Relaxed structures: Ti3Ta3Al2C4

In Ti3Ta3Al2C4, every Ta atom was replaced by V, Nb or W. Each began in the structure of Ti3Ta3Al2C4, and the atoms and the lattice relaxed within its symmetry.

Ti3Ta3Al2C4 (P-3m1), relaxed in r2SCAN (our DFT code):
{"group": "P-3m1", "cell": {"a": 3.082, "c": 18.901}, "sites": [["Al", "2c", 0, 0, 0.2452], ["C", "2d", "1/3", "2/3", 0.5697], ["C", "2d", "1/3", "2/3", 0.9319], ["Ta", "1b", 0, 0, 0.5], ["Ta", "2d", "1/3", "2/3", 0.3641], ["Ti", "1a", 0, 0, 0], ["Ti", "2d", "1/3", "2/3", 0.1251]]}

Ti3Ta3Al2C4 (P-3m1), relaxed in PBEsol (our DFT code):
{"group": "P-3m1", "cell": {"a": 3.068, "c": 18.783}, "sites": [["Al", "2c", 0, 0, 0.2445], ["C", "2d", "1/3", "2/3", 0.57], ["C", "2d", "1/3", "2/3", 0.9322], ["Ta", "1b", 0, 0, 0.5], ["Ta", "2d", "1/3", "2/3", 0.3641], ["Ti", "1a", 0, 0, 0], ["Ti", "2d", "1/3", "2/3", 0.1246]]}

Ti3Ta3Al2C4 (P-3m1), relaxed in optB86b-vdW (VASP):
{"group": "P-3m1", "cell": {"a": 3.086, "c": 18.857}, "sites": [["Al", "2c", 0, 0, 0.2444], ["C", "2d", "1/3", "2/3", 0.5701], ["C", "2d", "1/3", "2/3", 0.932], ["Ta", "1b", 0, 0, 0.5], ["Ta", "2d", "1/3", "2/3", 0.3636], ["Ti", "1a", 0, 0, 0], ["Ti", "2d", "1/3", "2/3", 0.125]]}

Ti3Ta3Al2C4 (P-3m1), relaxed in r2SCAN+SOC (our DFT code):
{"group": "P-3m1", "cell": {"a": 3.081, "c": 18.896}, "sites": [["Al", "2c", 0, 0, 0.2453], ["C", "2d", "1/3", "2/3", 0.5697], ["C", "2d", "1/3", "2/3", 0.9318], ["Ta", "1b", 0, 0, 0.5], ["Ta", "2d", "1/3", "2/3", 0.3642], ["Ti", "1a", 0, 0, 0], ["Ti", "2d", "1/3", "2/3", 0.1252]]}

Ti3Ta3Al2C4 (P-3m1), relaxed in TM (VASP):
{"group": "P-3m1", "cell": {"a": 3.075, "c": 18.845}, "sites": [["Al", "2c", 0, 0, 0.245], ["C", "2d", "1/3", "2/3", 0.5699], ["C", "2d", "1/3", "2/3", 0.9321], ["Ta", "1b", 0, 0, 0.5], ["Ta", "2d", "1/3", "2/3", 0.364], ["Ti", "1a", 0, 0, 0], ["Ti", "2d", "1/3", "2/3", 0.1257]]}

Ti3Ta3Al2C4 (P-3m1), relaxed in HSE06 (our DFT code):
{"group": "P-3m1", "cell": {"a": 3.072, "c": 18.843}, "sites": [["Al", "2c", 0, 0, 0.245], ["C", "2d", "1/3", "2/3", 0.5696], ["C", "2d", "1/3", "2/3", 0.932], ["Ta", "1b", 0, 0, 0.5], ["Ta", "2d", "1/3", "2/3", 0.364], ["Ti", "1a", 0, 0, 0], ["Ti", "2d", "1/3", "2/3", 0.1246]]}

Ti3Ta3Al2C4 (P-3m1), relaxed in optB88-vdW (CP2K):
{"group": "P-3m1", "cell": {"a": 3.093, "c": 18.884}, "sites": [["Al", "2c", 0, 0, 0.2448], ["C", "2d", "1/3", "2/3", 0.5697], ["C", "2d", "1/3", "2/3", 0.9318], ["Ta", "1b", 0, 0, 0.5], ["Ta", "2d", "1/3", "2/3", 0.3642], ["Ti", "1a", 0, 0, 0], ["Ti", "2d", "1/3", "2/3", 0.1252]]}

Ti3V3Al2C4 (P-3m1), relaxed in r2SCAN (our DFT code):
{"group": "P-3m1", "cell": {"a": 2.994, "c": 18.18}, "sites": [["Al", "2c", 0, 0, 0.2587], ["C", "2d", "1/3", "2/3", 0.5673], ["C", "2d", "1/3", "2/3", 0.9286], ["Ti", "1a", 0, 0, 0], ["Ti", "2d", "1/3", "2/3", 0.1326], ["V", "1b", 0, 0, 0.5], ["V", "2d", "1/3", "2/3", 0.3773]]}

Ti3V3Al2C4 (P-3m1), relaxed in PBEsol (our DFT code):
{"group": "P-3m1", "cell": {"a": 2.977, "c": 18.065}, "sites": [["Al", "2c", 0, 0, 0.2585], ["C", "2d", "1/3", "2/3", 0.567], ["C", "2d", "1/3", "2/3", 0.9288], ["Ti", "1a", 0, 0, 0], ["Ti", "2d", "1/3", "2/3", 0.1323], ["V", "1b", 0, 0, 0.5], ["V", "2d", "1/3", "2/3", 0.3775]]}

Ti3V3Al2C4 (P-3m1), relaxed in r2SCAN+SOC (our DFT code):
{"group": "P-3m1", "cell": {"a": 2.994, "c": 18.181}, "sites": [["Al", "2c", 0, 0, 0.2588], ["C", "2d", "1/3", "2/3", 0.5673], ["C", "2d", "1/3", "2/3", 0.9286], ["Ti", "1a", 0, 0, 0], ["Ti", "2d", "1/3", "2/3", 0.1325], ["V", "1b", 0, 0, 0.5], ["V", "2d", "1/3", "2/3", 0.3772]]}

Ti3V3Al2C4 (P-3m1), relaxed in HSE06 (our DFT code):
{"group": "P-3m1", "cell": {"a": 2.977, "c": 18.075}, "sites": [["Al", "2c", 0, 0, 0.2595], ["C", "2d", "1/3", "2/3", 0.5672], ["C", "2d", "1/3", "2/3", 0.9285], ["Ti", "1a", 0, 0, 0], ["Ti", "2d", "1/3", "2/3", 0.1324], ["V", "1b", 0, 0, 0.5], ["V", "2d", "1/3", "2/3", 0.3777]]}

Ti3Nb3Al2C4 (P-3m1), relaxed in optB86b-vdW (VASP):
{"group": "P-3m1", "cell": {"a": 3.103, "c": 18.864}, "sites": [["Al", "2c", 0, 0, 0.2441], ["C", "2d", "1/3", "2/3", 0.5711], ["C", "2d", "1/3", "2/3", 0.9321], ["Nb", "1b", 0, 0, 0.5], ["Nb", "2d", "1/3", "2/3", 0.3637], ["Ti", "1a", 0, 0, 0], ["Ti", "2d", "1/3", "2/3", 0.1245]]}

Ti3Nb3Al2C4 (P-3m1), relaxed in r2SCAN+SOC (our DFT code):
{"group": "P-3m1", "cell": {"a": 3.096, "c": 18.921}, "sites": [["Al", "2c", 0, 0, 0.2448], ["C", "2d", "1/3", "2/3", 0.5705], ["C", "2d", "1/3", "2/3", 0.932], ["Nb", "1b", 0, 0, 0.5], ["Nb", "2d", "1/3", "2/3", 0.3646], ["Ti", "1a", 0, 0, 0], ["Ti", "2d", "1/3", "2/3", 0.1246]]}

Ti3Nb3Al2C4 (P-3m1), relaxed in TM (VASP):
{"group": "P-3m1", "cell": {"a": 3.086, "c": 18.85}, "sites": [["Al", "2c", 0, 0, 0.2449], ["C", "2d", "1/3", "2/3", 0.5705], ["C", "2d", "1/3", "2/3", 0.9321], ["Nb", "1b", 0, 0, 0.5], ["Nb", "2d", "1/3", "2/3", 0.3648], ["Ti", "1a", 0, 0, 0], ["Ti", "2d", "1/3", "2/3", 0.1253]]}

Ti3Nb3Al2C4 (P-3m1), relaxed in HSE06 (our DFT code):
{"group": "P-3m1", "cell": {"a": 3.079, "c": 18.849}, "sites": [["Al", "2c", 0, 0, 0.245], ["C", "2d", "1/3", "2/3", 0.5703], ["C", "2d", "1/3", "2/3", 0.9321], ["Nb", "1b", 0, 0, 0.5], ["Nb", "2d", "1/3", "2/3", 0.365], ["Ti", "1a", 0, 0, 0], ["Ti", "2d", "1/3", "2/3", 0.1244]]}

Ti3Nb3Al2C4 (P-3m1), relaxed in optB88-vdW (CP2K):
{"group": "P-3m1", "cell": {"a": 3.109, "c": 18.892}, "sites": [["Al", "2c", 0, 0, 0.2444], ["C", "2d", "1/3", "2/3", 0.5708], ["C", "2d", "1/3", "2/3", 0.9319], ["Nb", "1b", 0, 0, 0.5], ["Nb", "2d", "1/3", "2/3", 0.3644], ["Ti", "1a", 0, 0, 0], ["Ti", "2d", "1/3", "2/3", 0.1246]]}

Ti3W3Al2C4 (P-3m1), relaxed in r2SCAN (our DFT code):
{"group": "P-3m1", "cell": {"a": 3.054, "c": 18.537}, "sites": [["Al", "2c", 0, 0, 0.2506], ["C", "2d", "1/3", "2/3", 0.5694], ["C", "2d", "1/3", "2/3", 0.9305], ["Ti", "1a", 0, 0, 0], ["Ti", "2d", "1/3", "2/3", 0.1282], ["W", "1b", 0, 0, 0.5], ["W", "2d", "1/3", "2/3", 0.3683]]}

Ti3W3Al2C4 (P-3m1), relaxed in PBEsol (our DFT code):
{"group": "P-3m1", "cell": {"a": 3.041, "c": 18.433}, "sites": [["Al", "2c", 0, 0, 0.2497], ["C", "2d", "1/3", "2/3", 0.5695], ["C", "2d", "1/3", "2/3", 0.9309], ["Ti", "1a", 0, 0, 0], ["Ti", "2d", "1/3", "2/3", 0.1277], ["W", "1b", 0, 0, 0.5], ["W", "2d", "1/3", "2/3", 0.3682]]}

Ti3W3Al2C4 (P-3m1), relaxed in r2SCAN+SOC (our DFT code):
{"group": "P-3m1", "cell": {"a": 3.052, "c": 18.548}, "sites": [["Al", "2c", 0, 0, 0.2506], ["C", "2d", "1/3", "2/3", 0.5694], ["C", "2d", "1/3", "2/3", 0.9305], ["Ti", "1a", 0, 0, 0], ["Ti", "2d", "1/3", "2/3", 0.1282], ["W", "1b", 0, 0, 0.5], ["W", "2d", "1/3", "2/3", 0.3681]]}

Ti3W3Al2C4 (P-3m1), relaxed in HSE06 (our DFT code):
{"group": "P-3m1", "cell": {"a": 3.044, "c": 18.46}, "sites": [["Al", "2c", 0, 0, 0.2507], ["C", "2d", "1/3", "2/3", 0.5694], ["C", "2d", "1/3", "2/3", 0.9306], ["Ti", "1a", 0, 0, 0], ["Ti", "2d", "1/3", "2/3", 0.1278], ["W", "1b", 0, 0, 0.5], ["W", "2d", "1/3", "2/3", 0.3688]]}

Ti3V3Al2C4 (P-3m1), held on the lattice of Ti3Ta3Al2C4, relaxed in r2SCAN (our DFT code):
{"group": "P-3m1", "cell": {"a": 3.082, "c": 18.902}, "sites": [["Al", "2c", 0, 0, 0.26], ["C", "2d", "1/3", "2/3", 0.5662], ["C", "2d", "1/3", "2/3", 0.9297], ["Ti", "1a", 0, 0, 0], ["Ti", "2d", "1/3", "2/3", 0.1284], ["V", "1b", 0, 0, 0.5], ["V", "2d", "1/3", "2/3", 0.3812]]}

Ti3V3Al2C4 (P-3m1), held on the lattice of Ti3Ta3Al2C4, relaxed in PBEsol (our DFT code):
{"group": "P-3m1", "cell": {"a": 3.068, "c": 18.784}, "sites": [["Al", "2c", 0, 0, 0.26], ["C", "2d", "1/3", "2/3", 0.5656], ["C", "2d", "1/3", "2/3", 0.9301], ["Ti", "1a", 0, 0, 0], ["Ti", "2d", "1/3", "2/3", 0.128], ["V", "1b", 0, 0, 0.5], ["V", "2d", "1/3", "2/3", 0.3816]]}

Ti3V3Al2C4 (P-3m1), held on the lattice of Ti3Ta3Al2C4, relaxed in r2SCAN+SOC (our DFT code):
{"group": "P-3m1", "cell": {"a": 3.081, "c": 18.896}, "sites": [["Al", "2c", 0, 0, 0.26], ["C", "2d", "1/3", "2/3", 0.5662], ["C", "2d", "1/3", "2/3", 0.9297], ["Ti", "1a", 0, 0, 0], ["Ti", "2d", "1/3", "2/3", 0.1285], ["V", "1b", 0, 0, 0.5], ["V", "2d", "1/3", "2/3", 0.3812]]}

Ti3V3Al2C4 (P-3m1), held on the lattice of Ti3Ta3Al2C4, relaxed in HSE06 (our DFT code):
{"group": "P-3m1", "cell": {"a": 3.072, "c": 18.844}, "sites": [["Al", "2c", 0, 0, 0.2611], ["C", "2d", "1/3", "2/3", 0.566], ["C", "2d", "1/3", "2/3", 0.9298], ["Ti", "1a", 0, 0, 0], ["Ti", "2d", "1/3", "2/3", 0.1279], ["V", "1b", 0, 0, 0.5], ["V", "2d", "1/3", "2/3", 0.3821]]}
